Relaxed structures: Ba2AlTaO6

Hydrostatic pressure was applied to Ba2AlTaO6. The atoms and the lattice relaxed at each pressure.

Ba2AlTaO6 (Fm-3m), at 2 GPa, relaxed in r2SCAN (our DFT code):
{"group": "Fm-3m", "cell": {"a": 7.945}, "sites": [["Al", "4a", 0, 0, 0], ["Ba", "8c", 0.25, 0.25, 0.25], ["O", "24e", 0, 0, 0.2476], ["Ta", "4b", 0, 0, 0.5]]}

Ba2AlTaO6 (Fm-3m), at 2 GPa, relaxed in PBEsol (VASP):
{"group": "Fm-3m", "cell": {"a": 7.911}, "sites": [["Al", "4a", 0, 0, 0], ["Ba", "8c", 0.25, 0.25, 0.25], ["O", "24e", 0, 0, 0.2471], ["Ta", "4b", 0, 0, 0.5]]}

Ba2AlTaO6 (Fm-3m), at 2 GPa, relaxed in LDA (our DFT code):
{"group": "Fm-3m", "cell": {"a": 7.841}, "sites": [["Al", "4a", 0, 0, 0], ["Ba", "8c", 0.25, 0.25, 0.25], ["O", "24e", 0, 0, 0.2468], ["Ta", "4b", 0, 0, 0.5]]}

Ba2AlTaO6 (Fm-3m), at 2 GPa, relaxed in r2SCAN+D3(BJ)-ATM (our DFT code):
{"group": "Fm-3m", "cell": {"a": 7.929}, "sites": [["Al", "4a", 0, 0, 0], ["Ba", "8c", 0.25, 0.25, 0.25], ["O", "24e", 0, 0, 0.2474], ["Ta", "4b", 0, 0, 0.5]]}

Ba2AlTaO6 (Fm-3m), at 4 GPa, relaxed in r2SCAN (our DFT code):
{"group": "Fm-3m", "cell": {"a": 7.917}, "sites": [["Al", "4a", 0, 0, 0], ["Ba", "8c", 0.25, 0.25, 0.25], ["O", "24e", 0, 0, 0.2473], ["Ta", "4b", 0, 0, 0.5]]}

Ba2AlTaO6 (Fm-3m), at 4 GPa, relaxed in PBEsol (VASP):
{"group": "Fm-3m", "cell": {"a": 7.884}, "sites": [["Al", "4a", 0, 0, 0], ["Ba", "8c", 0.25, 0.25, 0.25], ["O", "24e", 0, 0, 0.2468], ["Ta", "4b", 0, 0, 0.5]]}

Ba2AlTaO6 (Fm-3m), at 4 GPa, relaxed in LDA (our DFT code):
{"group": "Fm-3m", "cell": {"a": 7.816}, "sites": [["Al", "4a", 0, 0, 0], ["Ba", "8c", 0.25, 0.25, 0.25], ["O", "24e", 0, 0, 0.2465], ["Ta", "4b", 0, 0, 0.5]]}

Ba2AlTaO6 (Fm-3m), at 4 GPa, relaxed in r2SCAN+D3(BJ)-ATM (our DFT code):
{"group": "Fm-3m", "cell": {"a": 7.902}, "sites": [["Al", "4a", 0, 0, 0], ["Ba", "8c", 0.25, 0.25, 0.25], ["O", "24e", 0, 0, 0.2472], ["Ta", "4b", 0, 0, 0.5]]}

Ba2AlTaO6 (Fm-3m), at 8 GPa, relaxed in r2SCAN (our DFT code):
{"group": "Fm-3m", "cell": {"a": 7.866}, "sites": [["Al", "4a", 0, 0, 0], ["Ba", "8c", 0.25, 0.25, 0.25], ["O", "24e", 0, 0, 0.2468], ["Ta", "4b", 0, 0, 0.5]]}

Ba2AlTaO6 (Fm-3m), at 8 GPa, relaxed in PBEsol (VASP):
{"group": "Fm-3m", "cell": {"a": 7.832}, "sites": [["Al", "4a", 0, 0, 0], ["Ba", "8c", 0.25, 0.25, 0.25], ["O", "24e", 0, 0, 0.2463], ["Ta", "4b", 0, 0, 0.5]]}

Ba2AlTaO6 (Fm-3m), at 8 GPa, relaxed in LDA (our DFT code):
{"group": "Fm-3m", "cell": {"a": 7.768}, "sites": [["Al", "4a", 0, 0, 0], ["Ba", "8c", 0.25, 0.25, 0.25], ["O", "24e", 0, 0, 0.246], ["Ta", "4b", 0, 0, 0.5]]}

Ba2AlTaO6 (Fm-3m), at 8 GPa, relaxed in r2SCAN+D3(BJ)-ATM (our DFT code):
{"group": "Fm-3m", "cell": {"a": 7.851}, "sites": [["Al", "4a", 0, 0, 0], ["Ba", "8c", 0.25, 0.25, 0.25], ["O", "24e", 0, 0, 0.2466], ["Ta", "4b", 0, 0, 0.5]]}
